Crystal record: Ru4Co3 (I4/mmm)

This crystal was modelled from Ru4Pt3 (I4/mmm) by replacing Pt by Co.

How was it computed?
The geometry is from r2SCAN (VASP, 450 eV cutoff) under symmetry constraints. Values from PBEsol (VASP) and the machine-learned potential PET-OMat-S follow a separate relaxation.

Computing times, on virtual CPUs of a shared Intel Xeon server
Method | k-points | One run
r2SCAN (VASP) | 13×13×13 | 11 min on 16 CPUs
PBEsol (VASP) | 13×13×13 | 4.8 min on 8 CPUs
PET-OMat-S | n/a | under 1 s on 1 CPU
One run is the wall time to compute the 7-atom cell from scratch, at fixed geometry with those k-points, plus any analysis of its bands, orbitals and charges, which differs between methods.

r2SCAN tends to overstate a metal's moments. The density of states is a broadened average over interpolated bands, and can be 20% or more from the value at the Fermi level itself. The spins were started parallel, and another order may lie lower.

Where are the atoms?
The crystal is tetragonal (I4/mmm). Its primitive cell in extended XYZ format, in Å:
7
Lattice="0 -2.7079 0 -2.7079 0 0 1.3539 -1.3539 -12.0178" pbc="T T T"
Ru -1.354 -1.354 -8.476
Ru 0 -2.708 -3.542
Ru -1.354 -1.354 -1.742
Ru 0 -2.708 -10.275
Co 0 0 0
Co -1.354 -1.354 -5.308
Co 0 -2.708 -6.709

What does the calculation predict?
Property | r2SCAN | PBEsol | PET-OMat-S
Formation energy (eV/atom) | 0.174 | 0.150 | 0.164
Spin moment per atom (μB) | 0.98 | 0.33 | n/a
Volume per atom (Å³) | 12.59 | 12.05 | 12.55
Bulk modulus (GPa) | n/a | n/a | 220
Density of states at E_F (states/eV per atom) | 1.09 | 1.26 | n/a

It has no band gap in r2SCAN, and the states at the Fermi level are mainly Ru d and Co d.

What is known of its stability?
At 0 K, PET-OMat-S finds no imaginary vibration at the zone centre. In r2SCAN it is unstable against its elements.